Relaxed structures: CuBiSF2

One point defect at a time was put into CuBiSF2: F vacancy; S vacancy; Cu-on-Bi antisite. The perfect cell has 30 atoms. Its lattice was held, and the atoms relaxed.

CuBiSF2 (Cmcm), relaxed in r2SCAN:
{"group": "Cmcm", "cell": {"a": 3.863, "b": 12.63, "c": 7.251}, "sites": [["Bi", "4c", 0, 0.2607, 0.25], ["Cu", "4a", 0, 0, 0], ["F", "8f", 0, 0.3142, 0.5604], ["S", "4c", 0, 0.087, 0.75]]}

A neutral F vacancy in CuBiSF2 (Cmcm), 30-atom cell, relaxed in r2SCAN:
29
Lattice="3.8634 0 -7.2513 -5.7952 -6.315 0 -5.7952 6.315 0" pbc="T T T"
Cu -0.054 0.034 -7.235
Cu -7.65 0.109 -7.164
Cu -3.898 0.066 -7.183
F -3.864 -3.95 -6.816
F -0.009 -3.877 -6.783
F -1.92 2.363 -6.847
Bi 0.025 3.241 -5.707
Bi -1.949 -2.959 -5.486
Bi -3.864 3.362 -5.497
S -7.649 -1.088 -5.403
S -3.946 -1.082 -5.388
S 0.001 -1.049 -5.401
F -5.797 2.326 -4.102
F -1.765 2.385 -4.09
F -4.046 -3.864 -4.043
Cu 0.042 0.038 -3.579
Cu -7.178 -0.345 -3.414
Cu -4.479 -0.338 -3.423
F -1.952 -2.386 -3.176
F -3.831 3.92 -3.222
Bi -3.833 -3.244 -1.853
S -3.905 1.031 -1.86
Bi -5.814 2.947 -1.904
Bi -1.914 3.042 -1.947
S -5.764 -5.16 -1.773
S -7.709 1.037 -1.827
F -3.835 3.998 -0.532
F -1.93 -2.285 -0.442
F -5.827 -2.249 -0.369

A neutral F vacancy in CuBiSF2 (Cmcm), 30-atom cell, relaxed in PBEsol:
29
Lattice="3.8421 0 -7.2175 -5.7632 -6.276 0 -5.7632 6.276 0" pbc="T T T"
Cu -0.051 0.057 -7.196
Cu -7.57 0.112 -7.125
Cu -3.91 0.072 -7.14
F -3.829 -3.943 -6.794
F -0.005 -3.858 -6.758
F -1.928 2.328 -6.806
Bi 0.018 3.201 -5.664
Bi -1.941 -2.941 -5.458
Bi -3.84 3.338 -5.468
S -7.591 -1.08 -5.372
S -3.938 -1.076 -5.358
S 0 -1.029 -5.379
F -5.768 2.308 -4.102
F -1.75 2.379 -4.078
F -4.016 -3.845 -4.043
Cu 0.046 0.039 -3.559
Cu -7.12 -0.364 -3.381
Cu -4.479 -0.368 -3.387
F -1.933 -2.353 -3.167
F -3.819 3.912 -3.202
S -3.877 1.021 -1.858
Bi -5.784 2.929 -1.89
Bi -1.906 3.041 -1.917
S -5.726 -5.127 -1.762
Bi -3.812 -3.201 -1.84
S -7.679 1.02 -1.819
F -1.914 -2.259 -0.456
F -3.823 3.968 -0.544
F -5.792 -2.232 -0.402

A neutral S vacancy in CuBiSF2 (Cmcm), 30-atom cell, relaxed in r2SCAN:
29
Lattice="3.8634 0 -7.2513 -5.7952 -6.315 0 -5.7952 6.315 0" pbc="T T T"
Cu -3.875 0.034 -7.136
F -0.051 -3.922 -6.852
F -3.624 -4.161 -6.753
F -2.086 2.51 -6.758
Cu 0.417 -0.059 -6.691
S -7.707 -0.92 -5.522
Bi -0.33 3.228 -5.452
Bi -2.227 -3.03 -5.407
Bi -4.229 3.963 -5.378
S -3.986 -1.083 -5.322
Cu 0.403 -0.041 -4.251
F -3.76 -4.023 -4.162
F -2.072 2.326 -4.078
F -5.694 2.375 -3.985
Cu -7.689 0.089 -3.638
Cu -3.882 -0.134 -3.386
F -5.965 -2.405 -3.201
F -1.922 -2.367 -3.166
F -3.845 4.123 -3.069
S 0.072 0.899 -2.167
Bi -1.889 2.805 -1.878
Bi -5.732 2.928 -1.813
Bi -3.888 -3.309 -1.73
S -7.725 1.089 -1.742
S -3.888 0.9 -1.497
F -5.84 -2.371 -0.479
F -2.297 -1.971 -0.456
F -3.801 3.837 -0.368
Cu 0.058 -0.061 -0.244

A neutral S vacancy in CuBiSF2 (Cmcm), 30-atom cell, relaxed in PBEsol:
29
Lattice="3.8421 0 -7.2175 -5.7632 -6.276 0 -5.7632 6.276 0" pbc="T T T"
Cu -3.894 0.02 -7.111
F -0.053 -3.82 -6.778
F -3.605 -4.187 -6.717
Cu 0.46 -0.012 -6.657
F -2.095 2.496 -6.729
S -7.636 -0.911 -5.497
Bi -2.189 -3.025 -5.401
Bi -0.303 3.17 -5.412
Bi -4.187 3.946 -5.372
S -3.979 -1.087 -5.299
Cu 0.48 0.006 -4.224
F -3.768 -4 -4.131
F -2.06 2.285 -4.077
F -5.689 2.407 -3.995
Cu -7.711 0.104 -3.63
Cu -3.874 -0.171 -3.357
F -5.913 -2.402 -3.177
F -1.938 -2.346 -3.136
F -3.795 4.077 -3.033
S 0.097 0.884 -2.159
Bi -1.91 2.768 -1.867
Bi -5.721 2.933 -1.798
Bi -3.88 -3.26 -1.747
S -7.708 1.087 -1.733
S -3.881 0.869 -1.484
F -5.856 -2.344 -0.465
F -2.218 -1.956 -0.47
F -3.757 3.784 -0.38
Cu 0.064 -0.075 -0.25

A neutral Cu-on-Bi antisite in CuBiSF2 (Cmcm), 30-atom cell, relaxed in r2SCAN:
30
Lattice="3.8634 0 -7.2513 -5.7952 -6.315 0 -5.7952 6.315 0" pbc="T T T"
Cu -4.137 -0.054 -7.154
Cu -0.102 0.022 -7.202
F -4.491 -3.711 -6.795
F -5.843 2.31 -6.745
F -1.492 2.627 -6.728
Cu -5.818 -2.543 -6.011
Bi -3.61 3.25 -5.464
Bi -1.814 -3.127 -5.431
S -4.158 -1.186 -5.368
S 0.024 -1.161 -5.438
S -7.445 -1.109 -5.342
F -5.858 2.261 -4.101
F -3.812 -4.14 -3.961
F -1.955 2.264 -4.023
Cu -0.05 0.015 -3.655
Cu -4.465 -0.113 -3.566
Cu -7.156 -0.201 -3.424
F -3.858 3.908 -3.324
F -1.956 -2.383 -3.19
F -5.817 -2.305 -2.899
Bi -3.874 -3.395 -1.955
Bi -1.882 2.973 -1.88
Bi -5.732 3.088 -1.859
S -3.941 1.029 -1.825
S -0.04 1.031 -1.767
S -7.648 1.026 -1.708
F -4.162 4.599 -0.868
F -7.497 3.952 -0.406
F -5.983 -2.475 -0.321
Cu -11.187 -0.139 -0.001

A neutral Cu-on-Bi antisite in CuBiSF2 (Cmcm), 30-atom cell, relaxed in PBEsol:
30
Lattice="3.8421 0 -7.2175 -5.7632 -6.276 0 -5.7632 6.276 0" pbc="T T T"
Cu -7.23 -0.108 -7.194
Cu -0.117 0.013 -7.17
Cu -4.115 -0.069 -7.143
F -4.423 -3.694 -6.728
F -5.731 2.279 -6.727
F -1.482 2.624 -6.717
Cu -5.784 -2.529 -5.991
Bi -1.954 -3.106 -5.363
S -0.019 -1.16 -5.412
Bi -3.731 3.216 -5.447
S -4.137 -1.183 -5.346
S -7.385 -1.109 -5.32
F -5.8 2.283 -4.096
F -3.727 -4.108 -3.951
F -1.989 2.206 -4.006
Cu -0.022 -0.028 -3.614
Cu -4.445 -0.13 -3.534
Cu -7.088 -0.17 -3.432
F -3.833 3.922 -3.304
F -1.954 -2.321 -3.179
F -5.769 -2.31 -2.907
Bi -3.859 -3.37 -1.879
Bi -1.885 2.952 -1.912
S -3.933 1.025 -1.809
S -0.02 1.008 -1.755
Bi -5.704 3.096 -1.833
S -7.582 1.025 -1.71
F -4.069 4.574 -0.873
F -7.507 3.936 -0.421
F -5.923 -2.487 -0.334
